Relaxed structures: Na3BrI2

Films of Na3BrI2 were cut with (001), (010) or (100) faces. Each has the bulk's composition, and bare surfaces. Indices refer to the conventional cell of the ordered crystal (Immm). The in-plane lattice was held at the bulk's, and all atoms relaxed.

Na3BrI2 (Immm), relaxed in HSE06:
{"group": "Immm", "cell": {"a": 4.464, "b": 6.351, "c": 13.445}, "sites": [["Br", "2d", 0, 0.5, 0], ["I", "4j", 0, 0.5, 0.3321], ["Na", "2a", 0, 0, 0], ["Na", "4i", 0, 0, 0.3467]]}

The (001) surface of Na3BrI2 (Immm), 13.3 Å film, relaxed in HSE06:
12
Lattice="4.4636 0 0 0 6.351 0 0 0 24.1189" pbc="T T F"
I 0 3.176 6.375
Na 0 0 6.881
Na 2.232 3.176 8.553
Br 2.232 0 8.728
Na 0 0 10.867
I 0 3.176 10.909
I 2.232 0 13.21
Na 2.232 3.176 13.252
Br 0 3.176 15.391
Na 0 0 15.566
Na 2.232 3.176 17.238
I 2.232 0 17.743

The (001) surface of Na3BrI2 (Immm), 13.3 Å film, relaxed in PBEsol:
12
Lattice="4.4085 0 0 0 6.2708 0 0 0 24.1189" pbc="T T F"
I 0 3.135 6.432
Na 0 0 6.923
Na 2.204 3.135 8.609
Br 2.204 0 8.777
Na 0 0 10.87
I 0 3.135 10.93
I 2.204 0 13.189
Na 2.204 3.135 13.249
Br 0 3.135 15.342
Na 0 0 15.51
Na 2.204 3.135 17.196
I 2.204 0 17.687

The (001) surface of Na3BrI2 (Immm), 13.3 Å film, relaxed in r2SCAN:
12
Lattice="4.4436 0 0 0 6.318 0 0 0 24.1189" pbc="T T F"
I 0 3.159 6.402
Na 0 0 6.896
Na 2.222 3.159 8.587
Br 2.222 0 8.753
Na 0 0 10.861
I 0 3.159 10.919
I 2.222 0 13.2
Na 2.222 3.159 13.258
Br 0 3.159 15.366
Na 0 0 15.532
Na 2.222 3.159 17.223
I 2.222 0 17.717

The (010) surface of Na3BrI2 (Immm), 9.4 Å film, relaxed in HSE06:
18
Lattice="4.4636 0 0 0 13.4444 0 0 0 19.2709" pbc="T T F"
I 0 4.442 6.369
I 0 9.002 6.369
Br 0 0 6.514
Na 2.232 2.075 6.536
Na 2.232 11.369 6.536
Na 2.232 6.722 6.644
Na 0 0 9.635
I 2.232 2.268 9.635
Na 0 4.609 9.635
Br 2.232 6.722 9.635
Na 0 8.835 9.635
I 2.232 11.177 9.635
Na 2.232 6.722 12.627
Na 2.232 2.075 12.735
Na 2.232 11.369 12.735
Br 0 0 12.757
I 0 4.442 12.902
I 0 9.002 12.902

The (010) surface of Na3BrI2 (Immm), 9.4 Å film, relaxed in PBEsol:
18
Lattice="4.4085 0 0 0 13.277 0 0 0 19.2709" pbc="T T F"
I 0 4.382 6.408
I 0 8.895 6.408
Br 0 0 6.557
Na 2.204 2.047 6.561
Na 2.204 11.23 6.561
Na 2.204 6.638 6.672
Na 0 0 9.635
I 2.204 2.248 9.635
Na 0 4.558 9.635
Br 2.204 6.638 9.635
Na 0 8.719 9.635
I 2.204 11.029 9.635
Na 2.204 6.638 12.599
Br 0 0 12.714
Na 2.204 2.047 12.709
Na 2.204 11.23 12.709
I 0 4.382 12.862
I 0 8.895 12.862

The (010) surface of Na3BrI2 (Immm), 9.4 Å film, relaxed in r2SCAN:
18
Lattice="4.4436 0 0 0 13.3695 0 0 0 19.2709" pbc="T T F"
I 0 4.415 6.38
I 0 8.954 6.38
Br 0 0 6.539
Na 2.222 2.061 6.544
Na 2.222 11.309 6.544
Na 2.222 6.685 6.655
Na 0 0 9.635
I 2.222 2.259 9.635
Na 0 4.587 9.635
Br 2.222 6.685 9.635
Na 0 8.782 9.635
I 2.222 11.111 9.635
Na 2.222 6.685 12.616
Br 0 0 12.732
Na 2.222 2.061 12.727
Na 2.222 11.309 12.727
I 0 4.415 12.89
I 0 8.954 12.89

The (100) surface of Na3BrI2 (Immm), 11.0 Å film, relaxed in HSE06:
30
Lattice="13.4444 0 0 0 6.351 0 0 0 21.8171" pbc="T T F"
I 2.259 0 6.333
I 11.186 0 6.333
Br 6.722 0 6.577
Na 6.722 3.176 6.624
Na 2.118 3.176 6.729
Na 11.326 3.176 6.729
Na 0 0 8.53
Na 4.637 0 8.575
Na 8.807 0 8.575
Br 0 3.176 8.686
I 4.463 3.176 8.695
I 8.981 3.176 8.695
I 2.222 0 10.909
Br 6.722 0 10.909
I 11.222 0 10.909
Na 2.055 3.176 10.909
Na 6.722 3.176 10.909
Na 11.389 3.176 10.909
Br 0 3.176 13.131
I 4.463 3.176 13.122
I 8.981 3.176 13.122
Na 4.637 0 13.242
Na 8.807 0 13.242
Na 0 0 13.287
Na 2.118 3.176 15.089
Na 11.326 3.176 15.089
Br 6.722 0 15.24
Na 6.722 3.176 15.193
I 2.259 0 15.484
I 11.186 0 15.484

The (100) surface of Na3BrI2 (Immm), 11.0 Å film, relaxed in PBEsol:
30
Lattice="13.277 0 0 0 6.2708 0 0 0 21.8171" pbc="T T F"
I 2.239 0 6.387
I 11.038 0 6.387
Br 6.638 0 6.617
Na 6.638 3.135 6.656
Na 2.09 3.135 6.753
Na 11.187 3.135 6.753
Na 0 0 8.568
Na 4.58 0 8.62
Na 8.697 0 8.62
Br 0 3.135 8.716
I 4.401 3.135 8.731
I 8.876 3.135 8.731
I 2.204 0 10.909
Br 6.638 0 10.909
I 11.073 0 10.909
Na 2.026 3.135 10.909
Na 6.638 3.135 10.909
Na 11.251 3.135 10.909
Br 0 3.135 13.101
I 4.401 3.135 13.086
I 8.876 3.135 13.086
Na 0 0 13.249
Na 4.58 0 13.197
Na 8.697 0 13.197
Na 2.09 3.135 15.064
Na 11.187 3.135 15.064
Br 6.638 0 15.201
Na 6.638 3.135 15.161
I 2.239 0 15.43
I 11.038 0 15.43

The (100) surface of Na3BrI2 (Immm), 11.0 Å film, relaxed in r2SCAN:
30
Lattice="13.3695 0 0 0 6.318 0 0 0 21.8171" pbc="T T F"
I 2.251 0 6.347
I 11.119 0 6.347
Br 6.685 0 6.599
Na 6.685 3.159 6.621
Na 2.103 3.159 6.733
Na 11.267 3.159 6.733
Na 0 0 8.549
Na 4.611 0 8.602
Na 8.758 0 8.602
Br 0 3.159 8.704
I 4.437 3.159 8.708
I 8.932 3.159 8.708
I 2.213 0 10.909
Br 6.685 0 10.909
I 11.156 0 10.909
Na 2.045 3.159 10.909
Na 6.685 3.159 10.909
Na 11.324 3.159 10.909
Br 0 3.159 13.113
I 4.437 3.159 13.109
I 8.932 3.159 13.109
Na 4.611 0 13.215
Na 8.758 0 13.215
Na 0 0 13.268
Na 2.103 3.159 15.084
Na 11.267 3.159 15.084
Br 6.685 0 15.218
Na 6.685 3.159 15.196
I 2.251 0 15.47
I 11.119 0 15.47
